Relaxed structures: Zr3ZnN

Films of Zr3ZnN with (110) faces were cut to different thicknesses. Each has the bulk's composition, and bare surfaces. Indices refer to the conventional cell of the ordered crystal (Cmcm). The in-plane lattice was held at the bulk's, and all atoms relaxed.

Zr3ZnN (Cmcm), relaxed in r2SCAN+rVV10:
{"group": "Cmcm", "cell": {"a": 3.346, "b": 11.437, "c": 8.863}, "sites": [["N", "4a", 0, 0, 0], ["Zn", "4c", 0, 0.2551, 0.25], ["Zr", "4c", 0, 0.0503, 0.75], ["Zr", "8f", 0, 0.3733, 0.549]]}

The (110) surface of Zr3ZnN (Cmcm), 6.4 Å film, relaxed in r2SCAN:
20
Lattice="8.8863 0 0 0 5.9801 0 0 0 18.5621" pbc="T T F"
Zn 2.222 3.906 6.702
Zr 4.864 5.149 6.67
Zr 8.465 5.149 6.67
Zr 6.665 1.482 7.651
N 4.47 0.859 7.751
N 8.859 0.859 7.751
Zr 2.222 0.382 7.986
Zn 6.665 4.117 8.392
Zr 0.452 2.834 8.718
Zr 3.991 2.834 8.718
Zr 4.895 5.949 9.844
Zr 8.435 5.949 9.844
Zn 2.222 4.666 10.17
Zr 6.665 2.421 10.576
N 0.027 1.943 10.811
N 4.416 1.943 10.811
Zr 2.222 1.321 10.911
Zr 0.421 3.634 11.892
Zr 4.022 3.634 11.892
Zn 6.665 4.876 11.86

The (110) surface of Zr3ZnN (Cmcm), 6.4 Å film, relaxed in PBEsol:
20
Lattice="8.8162 0 0 0 5.9295 0 0 0 18.5621" pbc="T T F"
Zr 4.847 5.073 6.718
Zr 8.377 5.073 6.718
Zn 2.204 3.84 6.756
Zr 6.612 1.457 7.676
N 4.437 0.859 7.757
N 8.787 0.859 7.757
Zr 2.204 0.42 7.937
Zn 6.612 4.073 8.475
Zr 0.436 2.804 8.719
Zr 3.972 2.804 8.719
Zr 4.844 5.905 9.843
Zr 8.381 5.905 9.843
Zn 2.204 4.635 10.088
Zr 6.612 2.359 10.625
N 0.029 1.92 10.805
N 4.379 1.92 10.805
Zr 2.204 1.322 10.886
Zr 0.439 3.635 11.844
Zr 3.969 3.635 11.844
Zn 6.612 4.868 11.806

The (110) surface of Zr3ZnN (Cmcm), 6.4 Å film, relaxed in r2SCAN+rVV10:
20
Lattice="8.8633 0 0 0 5.958 0 0 0 18.5621" pbc="T T F"
Zn 2.216 3.88 6.707
Zr 4.855 5.123 6.668
Zr 8.44 5.123 6.668
Zr 6.647 1.48 7.649
N 4.459 0.855 7.752
N 8.836 0.855 7.752
Zr 2.216 0.378 7.983
Zn 6.647 4.106 8.4
Zr 0.451 2.826 8.72
Zr 3.981 2.826 8.72
Zr 4.882 5.924 9.842
Zr 8.413 5.924 9.842
Zn 2.216 4.645 10.162
Zr 6.647 2.414 10.579
N 0.028 1.938 10.81
N 4.404 1.938 10.81
Zr 2.216 1.313 10.913
Zr 0.423 3.627 11.894
Zr 4.008 3.627 11.894
Zn 6.647 4.871 11.855

The (110) surface of Zr3ZnN (Cmcm), 9.5 Å film, relaxed in r2SCAN:
30
Lattice="8.8863 0 0 0 5.9801 0 0 0 21.7449" pbc="T T F"
Zr 4.901 5.094 6.666
Zr 8.428 5.094 6.666
Zn 2.222 3.9 6.921
Zr 6.665 1.483 7.553
N 4.502 0.853 7.702
N 8.827 0.853 7.702
Zr 2.222 0.544 7.772
Zn 6.665 4.057 8.433
Zr 0.395 2.787 8.831
Zr 4.048 2.787 8.831
Zr 4.899 5.952 9.746
Zr 8.43 5.952 9.746
Zn 2.222 4.714 9.917
Zr 6.665 2.419 10.73
N 0 1.869 10.872
N 4.443 1.869 10.872
Zr 2.222 1.318 11.015
Zn 6.665 5.004 11.828
Zr 0.456 3.765 11.999
Zr 3.987 3.765 11.999
Zr 4.838 0.95 12.914
Zr 8.491 0.95 12.914
Zn 2.222 5.661 13.311
N 0.059 2.884 14.043
N 4.384 2.884 14.043
Zr 6.665 3.193 13.973
Zr 2.222 2.254 14.192
Zn 6.665 5.817 14.824
Zr 0.458 4.623 15.079
Zr 3.985 4.623 15.079

The (110) surface of Zr3ZnN (Cmcm), 9.5 Å film, relaxed in PBEsol:
30
Lattice="8.8162 0 0 0 5.9295 0 0 0 21.7449" pbc="T T F"
Zr 4.857 5.031 6.724
Zr 8.367 5.031 6.724
Zn 2.204 3.838 6.941
Zr 6.612 1.461 7.598
N 4.461 0.85 7.73
N 8.763 0.85 7.73
Zr 2.204 0.532 7.797
Zn 6.612 4.022 8.488
Zr 0.397 2.752 8.843
Zr 4.011 2.752 8.843
Zr 4.868 5.904 9.77
Zr 8.356 5.904 9.77
Zn 2.204 4.679 9.922
Zr 6.612 2.391 10.74
N 0 1.853 10.872
N 4.408 1.853 10.872
Zr 2.204 1.314 11.005
Zn 6.612 4.956 11.823
Zr 0.46 3.731 11.975
Zr 3.948 3.731 11.975
Zr 4.805 0.953 12.902
Zr 8.419 0.953 12.902
Zn 2.204 5.613 13.257
Zr 6.612 3.174 13.948
N 0.053 2.855 14.015
N 4.355 2.855 14.015
Zr 2.204 2.244 14.147
Zn 6.612 5.797 14.804
Zr 0.449 4.604 15.021
Zr 3.959 4.604 15.021

The (110) surface of Zr3ZnN (Cmcm), 9.5 Å film, relaxed in r2SCAN+rVV10:
30
Lattice="8.8633 0 0 0 5.958 0 0 0 21.7449" pbc="T T F"
Zr 4.89 5.068 6.666
Zr 8.404 5.068 6.666
Zn 2.216 3.875 6.924
Zr 6.647 1.478 7.553
N 4.491 0.847 7.706
N 8.804 0.847 7.706
Zr 2.216 0.536 7.778
Zn 6.647 4.044 8.442
Zr 0.396 2.779 8.835
Zr 4.036 2.779 8.835
Zr 4.887 5.926 9.747
Zr 8.408 5.926 9.747
Zn 2.216 4.694 9.921
Zr 6.647 2.412 10.729
N 0 1.862 10.872
N 4.432 1.862 10.872
Zr 2.216 1.311 11.016
Zn 6.647 4.987 11.824
Zr 0.456 3.755 11.998
Zr 3.976 3.755 11.998
Zr 4.827 0.944 12.91
Zr 8.468 0.944 12.91
Zn 2.216 5.637 13.303
N 0.059 2.876 14.039
N 4.373 2.876 14.039
Zr 6.647 3.188 13.967
Zr 2.216 2.245 14.192
Zn 6.647 5.806 14.821
Zr 0.459 4.614 15.079
Zr 3.973 4.614 15.079

The (110) surface of Zr3ZnN (Cmcm), 12.7 Å film, relaxed in r2SCAN:
40
Lattice="8.8863 0 0 0 5.9801 0 0 0 24.9276" pbc="T T F"
Zr 4.883 5.094 6.635
Zr 8.447 5.094 6.635
Zn 2.222 3.867 6.833
Zr 6.665 1.466 7.534
N 4.487 0.849 7.677
N 8.842 0.849 7.677
Zr 2.222 0.468 7.826
Zn 6.665 4.071 8.391
Zr 0.406 2.788 8.79
Zr 4.037 2.788 8.79
Zr 4.889 5.952 9.722
Zr 8.44 5.952 9.722
Zn 2.222 4.682 10.014
Zr 6.665 2.422 10.67
N 4.449 1.863 10.843
N 8.881 1.863 10.843
Zr 2.222 1.336 10.953
Zn 6.665 5.023 11.757
Zr 0.42 3.724 12.058
Zr 4.024 3.724 12.058
Zr 4.863 0.947 12.869
Zr 8.467 0.947 12.869
Zn 2.222 5.629 13.171
Zr 6.665 3.335 13.975
N 0.006 2.809 14.084
N 4.437 2.809 14.084
Zr 2.222 2.25 14.257
Zn 6.665 5.969 14.914
Zr 0.446 4.699 15.206
Zr 3.997 4.699 15.206
Zr 4.849 1.883 16.138
Zr 8.481 1.883 16.138
Zn 2.222 0.6 16.537
Zr 6.665 4.203 17.102
N 0.044 3.822 17.251
N 4.399 3.822 17.251
Zr 2.222 3.205 17.393
Zn 6.665 0.804 18.094
Zr 0.44 5.558 18.293
Zr 4.003 5.558 18.293

The (110) surface of Zr3ZnN (Cmcm), 12.7 Å film, relaxed in PBEsol:
40
Lattice="8.8162 0 0 0 5.9295 0 0 0 24.9276" pbc="T T F"
Zr 4.843 5.032 6.715
Zr 8.381 5.032 6.715
Zn 2.204 3.809 6.889
Zr 6.612 1.449 7.595
N 4.448 0.853 7.723
N 8.776 0.853 7.723
Zr 2.204 0.469 7.859
Zn 6.612 4.041 8.472
Zr 0.401 2.757 8.823
Zr 4.007 2.757 8.823
Zr 4.853 5.905 9.761
Zr 8.371 5.905 9.761
Zn 2.204 4.649 10.028
Zr 6.612 2.388 10.698
N 4.412 1.851 10.863
N 8.812 1.851 10.863
Zr 2.204 1.336 10.964
Zn 6.612 4.971 11.761
Zr 0.424 3.691 12.06
Zr 3.984 3.691 12.06
Zr 4.832 0.941 12.868
Zr 8.392 0.941 12.868
Zn 2.204 5.59 13.167
Zr 6.612 3.296 13.964
N 0.004 2.781 14.064
N 4.404 2.781 14.064
Zr 2.204 2.244 14.23
Zn 6.612 5.913 14.9
Zr 0.445 4.656 15.167
Zr 3.963 4.656 15.167
Zr 4.81 1.875 16.104
Zr 8.415 1.875 16.104
Zn 2.204 0.591 16.455
Zr 6.612 4.163 17.069
N 0.04 3.779 17.205
N 4.368 3.779 17.205
Zr 2.204 3.183 17.333
Zn 6.612 0.823 18.039
Zr 0.435 5.529 18.212
Zr 3.973 5.529 18.212

The (110) surface of Zr3ZnN (Cmcm), 12.7 Å film, relaxed in r2SCAN+rVV10:
40
Lattice="8.8633 0 0 0 5.958 0 0 0 24.9276" pbc="T T F"
Zr 4.871 5.066 6.639
Zr 8.423 5.066 6.639
Zn 2.216 3.84 6.84
Zr 6.647 1.461 7.539
N 4.476 0.842 7.685
N 8.819 0.842 7.685
Zr 2.216 0.457 7.835
Zn 6.647 4.057 8.402
Zr 0.406 2.779 8.797
Zr 4.025 2.779 8.797
Zr 4.878 5.925 9.727
Zr 8.417 5.925 9.727
Zn 2.216 4.661 10.021
Zr 6.647 2.414 10.673
N 4.438 1.855 10.846
N 8.857 1.855 10.846
Zr 2.216 1.328 10.957
Zn 6.647 5.005 11.757
Zr 0.42 3.714 12.058
Zr 4.012 3.714 12.058
Zr 4.852 0.94 12.869
Zr 8.443 0.94 12.869
Zn 2.216 5.607 13.17
Zr 6.647 3.326 13.971
N 0.006 2.799 14.081
N 4.426 2.799 14.081
Zr 2.216 2.24 14.255
Zn 6.647 5.951 14.906
Zr 0.446 4.687 15.201
Zr 3.986 4.687 15.201
Zr 4.838 1.875 16.131
Zr 8.457 1.875 16.131
Zn 2.216 0.597 16.526
Zr 6.647 4.197 17.093
N 0.045 3.812 17.243
N 4.387 3.812 17.243
Zr 2.216 3.193 17.389
Zn 6.647 0.815 18.088
Zr 0.44 5.546 18.289
Zr 3.992 5.546 18.289
